Computed properties of Mn3CoCu2Al6 (P4/mmm)

The starting structure is that of Al2MnCu (P4/mmm), with 1/3 of the Cu replaced by Co in one ordered arrangement.

The geometry is from PBEsol (GPAW, 650 eV cutoff) under symmetry constraints. Single-point runs followed with LDA (Quantum ESPRESSO). Values from the machine-learned potential SevenNet-0 follow a separate relaxation.

Computing times, on virtual CPUs of a shared server
Method | k-points | One run
PBEsol (GPAW) | 12×12×2 | 11 min on 8 CPUs
LDA (Quantum ESPRESSO) | 12×12×2 | not given
SevenNet-0 | n/a | under 1 s on 1 CPU
One run is the wall time to compute the 12-atom cell from scratch, at fixed geometry with those k-points, plus any analysis of its bands, orbitals and charges, which differs between methods.

The density of states is a broadened average over interpolated bands, and can be 20% or more from the value at the Fermi level itself. The formation energy's elemental references include antiferromagnetic fcc Mn. The spins were started parallel, and another order may lie lower. The k-mesh alone can make changes of about 3% in the density of states, so its trend here is hardly resolved.

The crystal is tetragonal (P4/mmm). Its primitive cell in extended XYZ format, in Å:
12
Lattice="2.8044 0 0 0 2.8044 0 0 0 19.1101" pbc="T T T"
Al 0 0 17.68
Al 0 0 14.45
Al 0 0 4.66
Al 0 0 1.43
Al 0 0 11.163
Al 0 0 7.947
Mn 1.402 1.402 16.054
Mn 1.402 1.402 3.056
Mn 1.402 1.402 9.555
Co 1.402 1.402 0
Cu 1.402 1.402 12.802
Cu 1.402 1.402 6.308

At 0 K, SevenNet-0 finds no imaginary vibration in a supercell of 48 atoms.

Property | PBEsol | SevenNet-0 | LDA
Formation energy (eV/atom) | −0.299 | −0.330 | n/a
Spin moment per atom (μB) | 0.51 | n/a | 0.49
Volume per atom (Å³) | 12.52 | 12.90 | n/a
Bulk modulus (GPa) | n/a | 130 | n/a
Density of states within 0.4 eV of E_F (states/eV per atom) | 0.48 | n/a | 0.54

It has no band gap in PBEsol.